Orthorhombic V2Pt3Pd from first principles

The starting structure is a calculated one from the Alexandria database (agm005821584).

Structure relaxed by PBEsol in our DFT code. Also run on that structure: the hybrid HSE06 (our DFT code) and r2SCAN (VASP). Relaxed separately: the machine-learned potential MACE-MPA-0.

Computing times, on virtual CPUs of a shared Intel Xeon server
Method | k-points | One run
PBEsol (our DFT code) | 11×11×10 | 2.5 min on 1 CPU
r2SCAN (VASP) | 11×11×10 | not given
HSE06 (our DFT code) | 10×10×10 | 88 s on 12 CPUs
MACE-MPA-0 | n/a | under 1 s on 1 CPU
PBEsol+DMFT (w2dynamics) | 10×10×10 | not given
One run is the wall time to compute the 6-atom cell from scratch, at fixed geometry with those k-points, plus any analysis of its bands, orbitals and charges, which differs between methods. DMFT's k-points and times are for primitive cells, which can have fewer atoms, and one run covers its bands and all the iterations of its loop.

HSE06 tends to make a metal's bands too wide and its moments too large, so a GGA is often nearer to measurement. The density of states is a broadened average over interpolated bands, and can be 20% or more from the value at the Fermi level itself.

Property | Method and value
Formation energy (eV/atom) | PBEsol gives −0.446, MACE-MPA-0 gives −0.447
Volume per atom (Å³) | PBEsol gives 14.11, MACE-MPA-0 gives 14.71
Bulk modulus (GPa) | PBEsol gives 261, MACE-MPA-0 gives 224
Density of states at E_F (states/eV per atom) | PBEsol gives 1.17, HSE06 gives 0.61, r2SCAN gives 1.00
Shear modulus (GPa) | PBEsol gives 128, MACE-MPA-0 gives 106
Debye temperature from elasticity (K) | PBEsol gives 394, MACE-MPA-0 gives 362
Highest phonon at Γ (cm⁻¹) | PBEsol gives 264, MACE-MPA-0 gives 211

It has no band gap in PBEsol, and the states at the Fermi level are mainly V d and Pt d. It has none in HSE06 either. Dynamical mean-field theory (PBEsol+DMFT in w2dynamics; U = 5.1 eV and J = 0.7 eV on Pd d; U = 4.9 eV and J = 0.64 eV on V d) describes the paramagnet at 600 K. Such results depend on U and J. The paramagnet is a Fermi liquid. It has a mass enhancement of 1.5 and unscreened d moments of up to 0.7 μB.

At 0 K, PBEsol finds no imaginary vibration at the zone centre.

Orthorhombic, Cmmm (No. 65), with a = 3.847 Å, b = 11.439 Å, c = 3.848 Å
V 4i (0, 0.3276, 0)
Pd 2a (0, 0, 0)
Pt 2c (0, 1/2, 1/2), 4j (0, 0.1700, 1/2)